Relaxed structures: AgAlSe2

In AgAlSe2, one Ag atom in 10 was replaced by Na, Ru or Pd. All runs used one cell of 40 atoms, in which the atoms and the lattice relaxed.

Na substituting for Ag in AgAlSe2 (I-42d), 1 in 10, relaxed in HSE06:
{"group": "I-4", "cell": {"a": 13.525, "c": 10.924}, "sites": [["Ag", "2d", 0, 0.5, 0.75], ["Ag", "8g", 0.1009, 0.7994, 0.2503], ["Ag", "8g", 0.1024, 0.2983, 0.502], ["Al", "2b", 0, 0, 0.5], ["Al", "2c", 0, 0.5, 0.25], ["Al", "8g", 0.0998, 0.3032, 0.0017], ["Al", "8g", 0.1015, 0.7988, 0.7493], ["Na", "2a", 0, 0, 0], ["Se", "8g", 0.0335, 0.1417, 0.6262], ["Se", "8g", 0.0424, 0.6654, 0.875], ["Se", "8g", 0.0542, 0.6352, 0.3757], ["Se", "8g", 0.0678, 0.1638, 0.1294], ["Se", "8g", 0.2342, 0.7403, 0.6237]]}

Na substituting for Ag in AgAlSe2 (I-42d), 1 in 10, relaxed in PBEsol:
{"group": "I-4", "cell": {"a": 13.303, "c": 10.966}, "sites": [["Ag", "2a", 0, 0, 0], ["Ag", "8g", 0.1016, 0.2995, 0.499], ["Ag", "8g", 0.1034, 0.7978, 0.2475], ["Al", "2b", 0, 0, 0.5], ["Al", "2c", 0, 0.5, 0.25], ["Al", "8g", 0.0996, 0.8044, 0.7478], ["Al", "8g", 0.1019, 0.2983, 0.001], ["Na", "2d", 0, 0.5, 0.75], ["Se", "8g", 0.0367, 0.6435, 0.1238], ["Se", "8g", 0.0442, 0.1617, 0.875], ["Se", "8g", 0.0513, 0.139, 0.3742], ["Se", "8g", 0.065, 0.6641, 0.619], ["Se", "8g", 0.2377, 0.2412, 0.1266]]}

Na substituting for Ag in AgAlSe2 (I-42d), 1 in 10, relaxed in r2SCAN:
{"group": "I-4", "cell": {"a": 13.509, "c": 10.871}, "sites": [["Ag", "2d", 0, 0.5, 0.75], ["Ag", "8g", 0.1013, 0.799, 0.2511], ["Ag", "8g", 0.1027, 0.2981, 0.5025], ["Al", "2b", 0, 0, 0.5], ["Al", "2c", 0, 0.5, 0.25], ["Al", "8g", 0.0996, 0.3032, 0.0017], ["Al", "8g", 0.1016, 0.7989, 0.7493], ["Na", "2a", 0, 0, 0], ["Se", "8g", 0.0339, 0.1419, 0.6262], ["Se", "8g", 0.0427, 0.665, 0.8749], ["Se", "8g", 0.0537, 0.6355, 0.3761], ["Se", "8g", 0.0671, 0.1637, 0.1296], ["Se", "8g", 0.2347, 0.7404, 0.6237]]}

Ru substituting for Ag in AgAlSe2 (I-42d), 1 in 10, spin-polarized, relaxed in HSE06:
{"group": "I-4", "cell": {"a": 13.383, "c": 11.022}, "sites": [["Ag", "2a", 0, 0, 0], ["Ag", "8g", 0.0982, 0.8011, 0.2518], ["Ag", "8g", 0.0983, 0.3013, 0.502], ["Al", "2b", 0, 0, 0.5], ["Al", "2c", 0, 0.5, 0.25], ["Al", "8g", 0.0992, 0.3003, 0.9999], ["Al", "8g", 0.1001, 0.798, 0.7508], ["Ru", "2d", 0, 0.5, 0.75], ["Se", "8g", 0.0352, 0.6428, 0.1258], ["Se", "8g", 0.0423, 0.1653, 0.8747], ["Se", "8g", 0.0604, 0.1345, 0.3763], ["Se", "8g", 0.0645, 0.6526, 0.6287], ["Se", "8g", 0.235, 0.2433, 0.1244]]}

Ru substituting for Ag in AgAlSe2 (I-42d), 1 in 10, spin-polarized, relaxed in PBEsol:
{"group": "I-4", "cell": {"a": 13.13, "c": 11.09}, "sites": [["Ag", "2a", 0, 0, 0], ["Ag", "8g", 0.0972, 0.3023, 0.5033], ["Ag", "8g", 0.0973, 0.8017, 0.2528], ["Al", "2b", 0, 0, 0.5], ["Al", "2c", 0, 0.5, 0.25], ["Al", "8g", 0.0988, 0.3004, 0.9999], ["Al", "8g", 0.1002, 0.7972, 0.751], ["Ru", "2d", 0, 0.5, 0.75], ["Se", "8g", 0.039, 0.6448, 0.1262], ["Se", "8g", 0.044, 0.1618, 0.8744], ["Se", "8g", 0.0598, 0.1383, 0.3774], ["Se", "8g", 0.0605, 0.6481, 0.6306], ["Se", "8g", 0.2386, 0.2454, 0.124]]}

Ru substituting for Ag in AgAlSe2 (I-42d), 1 in 10, spin-polarized, relaxed in r2SCAN:
{"group": "I-4", "cell": {"a": 13.357, "c": 10.984}, "sites": [["Ag", "2a", 0, 0, 0], ["Ag", "8g", 0.0977, 0.3017, 0.5024], ["Ag", "8g", 0.0979, 0.8013, 0.2523], ["Al", "2b", 0, 0, 0.5], ["Al", "2c", 0, 0.5, 0.25], ["Al", "8g", 0.0991, 0.3001, 0.0001], ["Al", "8g", 0.1001, 0.7979, 0.7508], ["Ru", "2d", 0, 0.5, 0.75], ["Se", "8g", 0.0357, 0.6432, 0.126], ["Se", "8g", 0.0425, 0.1648, 0.8746], ["Se", "8g", 0.0605, 0.1351, 0.3767], ["Se", "8g", 0.0641, 0.6518, 0.6291], ["Se", "8g", 0.2356, 0.2435, 0.1242]]}

Pd substituting for Ag in AgAlSe2 (I-42d), 1 in 10, spin-polarized, relaxed in HSE06:
{"group": "I-4", "cell": {"a": 13.459, "c": 10.88}, "sites": [["Ag", "2d", 0, 0.5, 0.75], ["Ag", "8g", 0.095, 0.802, 0.2435], ["Ag", "8g", 0.0994, 0.2985, 0.4995], ["Al", "2b", 0, 0, 0.5], ["Al", "2c", 0, 0.5, 0.25], ["Al", "8g", 0.0985, 0.8012, 0.7547], ["Al", "8g", 0.1026, 0.3021, 0.9971], ["Pd", "2a", 0, 0, 0], ["Se", "8g", 0.0352, 0.1414, 0.6272], ["Se", "8g", 0.0421, 0.6641, 0.8763], ["Se", "8g", 0.0579, 0.6362, 0.3729], ["Se", "8g", 0.0668, 0.1549, 0.1128], ["Se", "8g", 0.2335, 0.7443, 0.629]]}

Pd substituting for Ag in AgAlSe2 (I-42d), 1 in 10, spin-polarized, relaxed in PBEsol:
{"group": "I-4", "cell": {"a": 13.227, "c": 10.92}, "sites": [["Ag", "2a", 0, 0, 0], ["Ag", "8g", 0.094, 0.3027, 0.5068], ["Ag", "8g", 0.1, 0.7979, 0.2508], ["Al", "2b", 0, 0, 0.5], ["Al", "2c", 0, 0.5, 0.25], ["Al", "8g", 0.0985, 0.3014, 0.9945], ["Al", "8g", 0.103, 0.8029, 0.7527], ["Pd", "2d", 0, 0.5, 0.75], ["Se", "8g", 0.0385, 0.6431, 0.1227], ["Se", "8g", 0.0441, 0.1605, 0.8731], ["Se", "8g", 0.0556, 0.1403, 0.3775], ["Se", "8g", 0.0631, 0.6532, 0.6381], ["Se", "8g", 0.2371, 0.2457, 0.1201]]}

Pd substituting for Ag in AgAlSe2 (I-42d), 1 in 10, spin-polarized, relaxed in r2SCAN:
{"group": "I-4", "cell": {"a": 13.439, "c": 10.826}, "sites": [["Ag", "2d", 0, 0.5, 0.75], ["Ag", "8g", 0.0941, 0.8024, 0.2429], ["Ag", "8g", 0.0996, 0.2984, 0.4991], ["Al", "2b", 0, 0, 0.5], ["Al", "2c", 0, 0.5, 0.25], ["Al", "8g", 0.0983, 0.801, 0.755], ["Al", "8g", 0.103, 0.3023, 0.9971], ["Pd", "2a", 0, 0, 0], ["Se", "8g", 0.0358, 0.1416, 0.6272], ["Se", "8g", 0.0423, 0.6634, 0.8767], ["Se", "8g", 0.0577, 0.6369, 0.3726], ["Se", "8g", 0.0666, 0.1544, 0.1121], ["Se", "8g", 0.234, 0.7445, 0.6297]]}
